Relaxed structures: Mg2CdZn3O6

The amount of Ga in Mg2CdZn3O6 was varied, by putting it in place of one Zn atom (site 1 of 3) in cells of 48 and 24 atoms. In each cell the atoms and the lattice relaxed.

Mg2CdZn3O6 (P3m1), relaxed in PBEsol:
{"group": "P3m1", "cell": {"a": 3.051, "c": 15.031}, "sites": [["Cd", "1b", "1/3", "2/3", 0.334], ["Mg", "1a", 0, 0, 0.5111], ["Mg", "1a", 0, 0, 0.9944], ["O", "1a", 0, 0, 0.2341], ["O", "1a", 0, 0, 0.7529], ["O", "1b", "1/3", "2/3", 0.0728], ["O", "1b", "1/3", "2/3", 0.5897], ["O", "1c", "2/3", "1/3", 0.4343], ["O", "1c", "2/3", "1/3", 0.916], ["Zn", "1b", "1/3", "2/3", 0.8339], ["Zn", "1c", "2/3", "1/3", 0.1551], ["Zn", "1c", "2/3", "1/3", 0.6717]]}

Ga substituting for Zn (site 1 of 3) in Mg2CdZn3O6 (P3m1), 8.33% Ga, relaxed in PBEsol:
{"group": "P3m1", "cell": {"a": 6.104, "c": 15.116}, "sites": [["Cd", "1b", "1/3", "2/3", 0.3357], ["Cd", "3d", 0.3349, 0.1675, 0.3357], ["Ga", "1a", 0, 0, 0.1539], ["Mg", "1c", "2/3", "1/3", 0.5122], ["Mg", "1c", "2/3", "1/3", 0.9934], ["Mg", "3d", 0.1665, 0.3331, 0.5121], ["Mg", "3d", 0.1678, 0.3355, 0.9922], ["O", "1a", 0, 0, 0.4354], ["O", "1a", 0, 0, 0.9155], ["O", "1b", "1/3", "2/3", 0.0722], ["O", "1b", "1/3", "2/3", 0.5909], ["O", "1c", "2/3", "1/3", 0.2313], ["O", "1c", "2/3", "1/3", 0.754], ["O", "3d", 0.0006, 0.5003, 0.4358], ["O", "3d", 0.1587, 0.3175, 0.2278], ["O", "3d", 0.167, 0.334, 0.7539], ["O", "3d", 0.3201, 0.16, 0.0738], ["O", "3d", 0.3332, 0.1666, 0.591], ["O", "3d", 0.5008, 0.0017, 0.9173], ["Zn", "1a", 0, 0, 0.6719], ["Zn", "1b", "1/3", "2/3", 0.8327], ["Zn", "3d", 0.0001, 0.5, 0.6718], ["Zn", "3d", 0.0017, 0.5008, 0.1559], ["Zn", "3d", 0.3332, 0.1666, 0.8331]]}

Ga substituting for Zn (site 1 of 3) in Mg2CdZn3O6 (P3m1), 16.7% Ga, relaxed in PBEsol:
24
Lattice="3.0283 0 0 -1.5141 2.6225 0 0 0 31.9039" pbc="T T T"
O 0 1.748 0.539
Ga 1.514 0.874 1.903
O 0 0 2.651
Cd 0 1.748 6.091
O 1.514 0.874 7.666
Mg 0 0 8.801
O 0 1.748 10.009
Zn 1.514 0.874 11.228
O 0 0 12.476
Zn 0 1.748 13.682
O 1.514 0.874 14.944
Mg 0 0 16.105
O 0 1.748 17.31
Zn 1.514 0.874 18.532
O 0 0 19.75
Cd 0 1.748 21.242
O 1.514 0.874 22.786
Mg 0 0 23.913
O 0 1.748 25.136
Zn 1.514 0.874 26.341
O 0 0 27.605
Zn 0 1.748 28.795
O 1.514 0.874 30.076
Mg 0 0 31.218
